Relaxed structures: Sc2ZrN3

In Sc2ZrN3, every Zr atom was replaced by Ti or Hf. Each began in the structure of Sc2ZrN3, and the atoms and the lattice relaxed within its symmetry.

Sc2ZrN3 (Immm), relaxed in rev-vdW-DF2 (VASP):
{"group": "Immm", "cell": {"a": 3.199, "b": 4.514, "c": 9.59}, "sites": [["N", "2d", 0, 0.5, 0], ["N", "4j", 0, 0.5, 0.3339], ["Sc", "4i", 0, 0, 0.3322], ["Zr", "2a", 0, 0, 0]]}

Sc2ZrN3 (Immm), relaxed in r2SCAN+rVV10 (VASP):
{"group": "Immm", "cell": {"a": 3.203, "b": 4.519, "c": 9.603}, "sites": [["N", "2d", 0, 0.5, 0], ["N", "4j", 0, 0.5, 0.3343], ["Sc", "4i", 0, 0, 0.3321], ["Zr", "2a", 0, 0, 0]]}

Sc2ZrN3 (Immm), relaxed in rMS-RPBEl (VASP):
{"group": "Immm", "cell": {"a": 3.222, "b": 4.545, "c": 9.663}, "sites": [["N", "2d", 0, 0.5, 0], ["N", "4j", 0, 0.5, 0.3346], ["Sc", "4i", 0, 0, 0.3324], ["Zr", "2a", 0, 0, 0]]}

Sc2ZrN3 (Immm), relaxed in HSE06 (our DFT code):
{"group": "Immm", "cell": {"a": 3.19, "b": 4.503, "c": 9.573}, "sites": [["N", "2d", 0, 0.5, 0], ["N", "4j", 0, 0.5, 0.3342], ["Sc", "4i", 0, 0, 0.3322], ["Zr", "2a", 0, 0, 0]]}

Sc2ZrN3 (Immm), relaxed in HSE12s (our DFT code):
{"group": "Immm", "cell": {"a": 3.185, "b": 4.495, "c": 9.558}, "sites": [["N", "2d", 0, 0.5, 0], ["N", "4j", 0, 0.5, 0.3341], ["Sc", "4i", 0, 0, 0.3322], ["Zr", "2a", 0, 0, 0]]}

Sc2TiN3 (Immm), relaxed in r2SCAN (our DFT code):
{"group": "Immm", "cell": {"a": 3.1, "b": 4.403, "c": 9.342}, "sites": [["N", "2d", 0, 0.5, 0], ["N", "4j", 0, 0.5, 0.3415], ["Sc", "4i", 0, 0, 0.3333], ["Ti", "2a", 0, 0, 0]]}

Sc2TiN3 (Immm), relaxed in PBEsol (our DFT code):
{"group": "Immm", "cell": {"a": 3.078, "b": 4.37, "c": 9.278}, "sites": [["N", "2d", 0, 0.5, 0], ["N", "4j", 0, 0.5, 0.3414], ["Sc", "4i", 0, 0, 0.3331], ["Ti", "2a", 0, 0, 0]]}

Sc2TiN3 (Immm), relaxed in r2SCAN+rVV10 (VASP):
{"group": "Immm", "cell": {"a": 3.102, "b": 4.406, "c": 9.347}, "sites": [["N", "2d", 0, 0.5, 0], ["N", "4j", 0, 0.5, 0.3415], ["Sc", "4i", 0, 0, 0.3332], ["Ti", "2a", 0, 0, 0]]}

Sc2TiN3 (Immm), relaxed in rMS-RPBEl (VASP):
{"group": "Immm", "cell": {"a": 3.122, "b": 4.437, "c": 9.416}, "sites": [["N", "2d", 0, 0.5, 0], ["N", "4j", 0, 0.5, 0.3417], ["Sc", "4i", 0, 0, 0.3333], ["Ti", "2a", 0, 0, 0]]}

Sc2TiN3 (Immm), relaxed in HSE06 (our DFT code):
{"group": "Immm", "cell": {"a": 3.086, "b": 4.386, "c": 9.312}, "sites": [["N", "2d", 0, 0.5, 0], ["N", "4j", 0, 0.5, 0.342], ["Sc", "4i", 0, 0, 0.3332], ["Ti", "2a", 0, 0, 0]]}

Sc2TiN3 (Immm), relaxed in HSE12s (our DFT code):
{"group": "Immm", "cell": {"a": 3.079, "b": 4.377, "c": 9.291}, "sites": [["N", "2d", 0, 0.5, 0], ["N", "4j", 0, 0.5, 0.3423], ["Sc", "4i", 0, 0, 0.3332], ["Ti", "2a", 0, 0, 0]]}

Sc2HfN3 (Immm), relaxed in r2SCAN (our DFT code):
{"group": "Immm", "cell": {"a": 3.186, "b": 4.493, "c": 9.561}, "sites": [["Hf", "2a", 0, 0, 0], ["N", "2d", 0, 0.5, 0], ["N", "4j", 0, 0.5, 0.3369], ["Sc", "4i", 0, 0, 0.3322]]}

Sc2HfN3 (Immm), relaxed in rev-vdW-DF2 (VASP):
{"group": "Immm", "cell": {"a": 3.182, "b": 4.487, "c": 9.546}, "sites": [["Hf", "2a", 0, 0, 0], ["N", "2d", 0, 0.5, 0], ["N", "4j", 0, 0.5, 0.3368], ["Sc", "4i", 0, 0, 0.3322]]}

Sc2HfN3 (Immm), relaxed in r2SCAN+rVV10 (VASP):
{"group": "Immm", "cell": {"a": 3.182, "b": 4.488, "c": 9.552}, "sites": [["Hf", "2a", 0, 0, 0], ["N", "2d", 0, 0.5, 0], ["N", "4j", 0, 0.5, 0.3377], ["Sc", "4i", 0, 0, 0.3322]]}

Sc2HfN3 (Immm), relaxed in rMS-RPBEl (VASP):
{"group": "Immm", "cell": {"a": 3.201, "b": 4.515, "c": 9.611}, "sites": [["Hf", "2a", 0, 0, 0], ["N", "2d", 0, 0.5, 0], ["N", "4j", 0, 0.5, 0.3377], ["Sc", "4i", 0, 0, 0.3325]]}

Sc2HfN3 (Immm), relaxed in HSE06 (our DFT code):
{"group": "Immm", "cell": {"a": 3.179, "b": 4.485, "c": 9.544}, "sites": [["Hf", "2a", 0, 0, 0], ["N", "2d", 0, 0.5, 0], ["N", "4j", 0, 0.5, 0.3362], ["Sc", "4i", 0, 0, 0.3322]]}

Sc2HfN3 (Immm), relaxed in HSE12s (our DFT code):
{"group": "Immm", "cell": {"a": 3.175, "b": 4.478, "c": 9.529}, "sites": [["Hf", "2a", 0, 0, 0], ["N", "2d", 0, 0.5, 0], ["N", "4j", 0, 0.5, 0.336], ["Sc", "4i", 0, 0, 0.3322]]}

Sc2TiN3 (Immm), held on the lattice of Sc2ZrN3, relaxed in r2SCAN (our DFT code):
{"group": "Immm", "cell": {"a": 3.202, "b": 4.519, "c": 9.603}, "sites": [["N", "2d", 0, 0.5, 0], ["N", "4j", 0, 0.5, 0.3418], ["Sc", "4i", 0, 0, 0.3341], ["Ti", "2a", 0, 0, 0]]}

Sc2TiN3 (Immm), held on the lattice of Sc2ZrN3, relaxed in PBEsol (our DFT code):
{"group": "Immm", "cell": {"a": 3.179, "b": 4.487, "c": 9.533}, "sites": [["N", "2d", 0, 0.5, 0], ["N", "4j", 0, 0.5, 0.3419], ["Sc", "4i", 0, 0, 0.3339], ["Ti", "2a", 0, 0, 0]]}

Sc2TiN3 (Immm), held on the lattice of Sc2ZrN3, relaxed in r2SCAN+rVV10 (VASP):
{"group": "Immm", "cell": {"a": 3.203, "b": 4.519, "c": 9.603}, "sites": [["N", "2d", 0, 0.5, 0], ["N", "4j", 0, 0.5, 0.3419], ["Sc", "4i", 0, 0, 0.334], ["Ti", "2a", 0, 0, 0]]}

Sc2TiN3 (Immm), held on the lattice of Sc2ZrN3, relaxed in rMS-RPBEl (VASP):
{"group": "Immm", "cell": {"a": 3.222, "b": 4.545, "c": 9.663}, "sites": [["N", "2d", 0, 0.5, 0], ["N", "4j", 0, 0.5, 0.3419], ["Sc", "4i", 0, 0, 0.3342], ["Ti", "2a", 0, 0, 0]]}

Sc2TiN3 (Immm), held on the lattice of Sc2ZrN3, relaxed in HSE06 (our DFT code):
{"group": "Immm", "cell": {"a": 3.19, "b": 4.503, "c": 9.573}, "sites": [["N", "2d", 0, 0.5, 0], ["N", "4j", 0, 0.5, 0.3425], ["Sc", "4i", 0, 0, 0.3341], ["Ti", "2a", 0, 0, 0]]}

Sc2TiN3 (Immm), held on the lattice of Sc2ZrN3, relaxed in HSE12s (our DFT code):
{"group": "Immm", "cell": {"a": 3.185, "b": 4.495, "c": 9.558}, "sites": [["N", "2d", 0, 0.5, 0], ["N", "4j", 0, 0.5, 0.3428], ["Sc", "4i", 0, 0, 0.3341], ["Ti", "2a", 0, 0, 0]]}
